Relaxed structures: Ca4MgAg

In Ca4MgAg, one Ag atom in 4 was replaced by Li, Cd or Au. All runs used one cell of 24 atoms, in which the atoms and the lattice relaxed.

Ca4MgAg (P4/mmm), relaxed in r2SCAN+rVV10 (our DFT code):
{"group": "P4/mmm", "cell": {"a": 3.77, "c": 13.73}, "sites": [["Ag", "1d", 0.5, 0.5, 0.5], ["Ca", "2g", 0, 0, 0.3712], ["Ca", "2h", 0.5, 0.5, 0.1559], ["Mg", "1a", 0, 0, 0]]}

Ca4MgAg (P4/mmm), relaxed in mBEEF (VASP):
{"group": "P4/mmm", "cell": {"a": 3.835, "c": 13.852}, "sites": [["Ag", "1d", 0.5, 0.5, 0.5], ["Ca", "2g", 0, 0, 0.3713], ["Ca", "2h", 0.5, 0.5, 0.1526], ["Mg", "1a", 0, 0, 0]]}

Li substituting for Ag in Ca4MgAg (P4/mmm), 1 in 4, relaxed in r2SCAN (our DFT code):
{"group": "I4/mmm", "cell": {"a": 7.654, "c": 27.425}, "sites": [["Ag", "2a", 0, 0, 0], ["Ag", "4c", 0, 0.5, 0], ["Ca", "4e", 0, 0, 0.1745], ["Ca", "4e", 0, 0, 0.328], ["Ca", "8g", 0, 0.5, 0.1736], ["Ca", "16m", 0.2437, 0.2437, 0.0662], ["Li", "2b", 0, 0, 0.5], ["Mg", "8f", 0.25, 0.25, 0.25]]}

Li substituting for Ag in Ca4MgAg (P4/mmm), 1 in 4, relaxed in PBEsol (our DFT code):
{"group": "I4/mmm", "cell": {"a": 7.542, "c": 26.959}, "sites": [["Ag", "2a", 0, 0, 0], ["Ag", "4c", 0, 0.5, 0], ["Ca", "4e", 0, 0, 0.1738], ["Ca", "4e", 0, 0, 0.3285], ["Ca", "8g", 0, 0.5, 0.1729], ["Ca", "16m", 0.2438, 0.2438, 0.0663], ["Li", "2b", 0, 0, 0.5], ["Mg", "8f", 0.25, 0.25, 0.25]]}

Li substituting for Ag in Ca4MgAg (P4/mmm), 1 in 4, relaxed in r2SCAN+rVV10 (our DFT code):
{"group": "I4/mmm", "cell": {"a": 7.617, "c": 27.34}, "sites": [["Ag", "2a", 0, 0, 0], ["Ag", "4c", 0, 0.5, 0], ["Ca", "4e", 0, 0, 0.1742], ["Ca", "4e", 0, 0, 0.3283], ["Ca", "8g", 0, 0.5, 0.1732], ["Ca", "16m", 0.2438, 0.2438, 0.0661], ["Li", "2b", 0, 0, 0.5], ["Mg", "8f", 0.25, 0.25, 0.25]]}

Li substituting for Ag in Ca4MgAg (P4/mmm), 1 in 4, relaxed in mBEEF (VASP):
{"group": "I4/mmm", "cell": {"a": 7.734, "c": 27.592}, "sites": [["Ag", "2a", 0, 0, 0], ["Ag", "4c", 0, 0.5, 0], ["Ca", "4e", 0, 0, 0.1768], ["Ca", "4e", 0, 0, 0.3268], ["Ca", "8g", 0, 0.5, 0.1743], ["Ca", "16m", 0.2445, 0.2445, 0.0668], ["Li", "2b", 0, 0, 0.5], ["Mg", "8f", 0.25, 0.25, 0.25]]}

Li substituting for Ag in Ca4MgAg (P4/mmm), 1 in 4, relaxed in HSE06 (our DFT code):
{"group": "I4/mmm", "cell": {"a": 7.737, "c": 27.513}, "sites": [["Ag", "2a", 0, 0, 0], ["Ag", "4c", 0, 0.5, 0], ["Ca", "4e", 0, 0, 0.1748], ["Ca", "4e", 0, 0, 0.3273], ["Ca", "8g", 0, 0.5, 0.1741], ["Ca", "16m", 0.2449, 0.2449, 0.0673], ["Li", "2b", 0, 0, 0.5], ["Mg", "8f", 0.25, 0.25, 0.25]]}

Cd substituting for Ag in Ca4MgAg (P4/mmm), 1 in 4, relaxed in r2SCAN (our DFT code):
{"group": "I4/mmm", "cell": {"a": 7.626, "c": 27.422}, "sites": [["Ag", "2a", 0, 0, 0], ["Ag", "4c", 0, 0.5, 0], ["Ca", "4e", 0, 0, 0.1737], ["Ca", "4e", 0, 0, 0.3275], ["Ca", "8g", 0, 0.5, 0.1732], ["Ca", "16m", 0.2466, 0.2466, 0.0654], ["Cd", "2b", 0, 0, 0.5], ["Mg", "8f", 0.25, 0.25, 0.25]]}

Cd substituting for Ag in Ca4MgAg (P4/mmm), 1 in 4, relaxed in PBEsol (our DFT code):
{"group": "I4/mmm", "cell": {"a": 7.529, "c": 26.897}, "sites": [["Ag", "2a", 0, 0, 0], ["Ag", "4c", 0, 0.5, 0], ["Ca", "4e", 0, 0, 0.1731], ["Ca", "4e", 0, 0, 0.3282], ["Ca", "8g", 0, 0.5, 0.1726], ["Ca", "16m", 0.2465, 0.2465, 0.0656], ["Cd", "2b", 0, 0, 0.5], ["Mg", "8f", 0.25, 0.25, 0.25]]}

Cd substituting for Ag in Ca4MgAg (P4/mmm), 1 in 4, relaxed in r2SCAN+rVV10 (our DFT code):
{"group": "I4/mmm", "cell": {"a": 7.586, "c": 27.343}, "sites": [["Ag", "2a", 0, 0, 0], ["Ag", "4c", 0, 0.5, 0], ["Ca", "4e", 0, 0, 0.1733], ["Ca", "4e", 0, 0, 0.328], ["Ca", "8g", 0, 0.5, 0.1728], ["Ca", "16m", 0.2466, 0.2466, 0.0653], ["Cd", "2b", 0, 0, 0.5], ["Mg", "8f", 0.25, 0.25, 0.25]]}

Cd substituting for Ag in Ca4MgAg (P4/mmm), 1 in 4, relaxed in mBEEF (VASP):
{"group": "I4/mmm", "cell": {"a": 7.704, "c": 27.506}, "sites": [["Ag", "2a", 0, 0, 0], ["Ag", "4c", 0, 0.5, 0], ["Ca", "4e", 0, 0, 0.1744], ["Ca", "4e", 0, 0, 0.3261], ["Ca", "8g", 0, 0.5, 0.1743], ["Ca", "16m", 0.2471, 0.2471, 0.0662], ["Cd", "2b", 0, 0, 0.5], ["Mg", "8f", 0.25, 0.25, 0.25]]}

Cd substituting for Ag in Ca4MgAg (P4/mmm), 1 in 4, relaxed in HSE06 (our DFT code):
{"group": "I4/mmm", "cell": {"a": 7.711, "c": 27.49}, "sites": [["Ag", "2a", 0, 0, 0], ["Ag", "4c", 0, 0.5, 0], ["Ca", "4e", 0, 0, 0.1742], ["Ca", "4e", 0, 0, 0.3269], ["Ca", "8g", 0, 0.5, 0.1738], ["Ca", "16m", 0.2469, 0.2469, 0.0669], ["Cd", "2b", 0, 0, 0.5], ["Mg", "8f", 0.25, 0.25, 0.25]]}

Au substituting for Ag in Ca4MgAg (P4/mmm), 1 in 4, relaxed in r2SCAN (our DFT code):
{"group": "I4/mmm", "cell": {"a": 7.549, "c": 27.569}, "sites": [["Ag", "2a", 0, 0, 0], ["Ag", "4c", 0, 0.5, 0], ["Au", "2b", 0, 0, 0.5], ["Ca", "4e", 0, 0, 0.1715], ["Ca", "4e", 0, 0, 0.3272], ["Ca", "8g", 0, 0.5, 0.172], ["Ca", "16m", 0.2465, 0.2465, 0.4364], ["Mg", "8f", 0.25, 0.25, 0.25]]}

Au substituting for Ag in Ca4MgAg (P4/mmm), 1 in 4, relaxed in PBEsol (our DFT code):
{"group": "I4/mmm", "cell": {"a": 7.454, "c": 27.063}, "sites": [["Ag", "2a", 0, 0, 0], ["Ag", "4c", 0, 0.5, 0], ["Au", "2b", 0, 0, 0.5], ["Ca", "4e", 0, 0, 0.171], ["Ca", "4e", 0, 0, 0.3279], ["Ca", "8g", 0, 0.5, 0.1714], ["Ca", "16m", 0.2468, 0.2468, 0.4361], ["Mg", "8f", 0.25, 0.25, 0.25]]}

Au substituting for Ag in Ca4MgAg (P4/mmm), 1 in 4, relaxed in r2SCAN+rVV10 (our DFT code):
{"group": "I4/mmm", "cell": {"a": 7.507, "c": 27.501}, "sites": [["Ag", "2a", 0, 0, 0], ["Ag", "4c", 0, 0.5, 0], ["Au", "2b", 0, 0, 0.5], ["Ca", "4e", 0, 0, 0.171], ["Ca", "4e", 0, 0, 0.3278], ["Ca", "8g", 0, 0.5, 0.1715], ["Ca", "16m", 0.2466, 0.2466, 0.4365], ["Mg", "8f", 0.25, 0.25, 0.25]]}

Au substituting for Ag in Ca4MgAg (P4/mmm), 1 in 4, relaxed in mBEEF (VASP):
{"group": "I4/mmm", "cell": {"a": 7.649, "c": 27.632}, "sites": [["Ag", "2a", 0, 0, 0], ["Ag", "4c", 0, 0.5, 0], ["Au", "2b", 0, 0, 0.5], ["Ca", "4e", 0, 0, 0.1734], ["Ca", "4e", 0, 0, 0.3261], ["Ca", "8g", 0, 0.5, 0.1737], ["Ca", "16m", 0.246, 0.246, 0.4361], ["Mg", "8f", 0.25, 0.25, 0.25]]}

Au substituting for Ag in Ca4MgAg (P4/mmm), 1 in 4, relaxed in HSE06 (our DFT code):
{"group": "I4/mmm", "cell": {"a": 7.645, "c": 27.59}, "sites": [["Ag", "2a", 0, 0, 0], ["Ag", "4c", 0, 0.5, 0], ["Au", "2b", 0, 0, 0.5], ["Ca", "4e", 0, 0, 0.1722], ["Ca", "4e", 0, 0, 0.3265], ["Ca", "8g", 0, 0.5, 0.1727], ["Ca", "16m", 0.2462, 0.2462, 0.4352], ["Mg", "8f", 0.25, 0.25, 0.25]]}
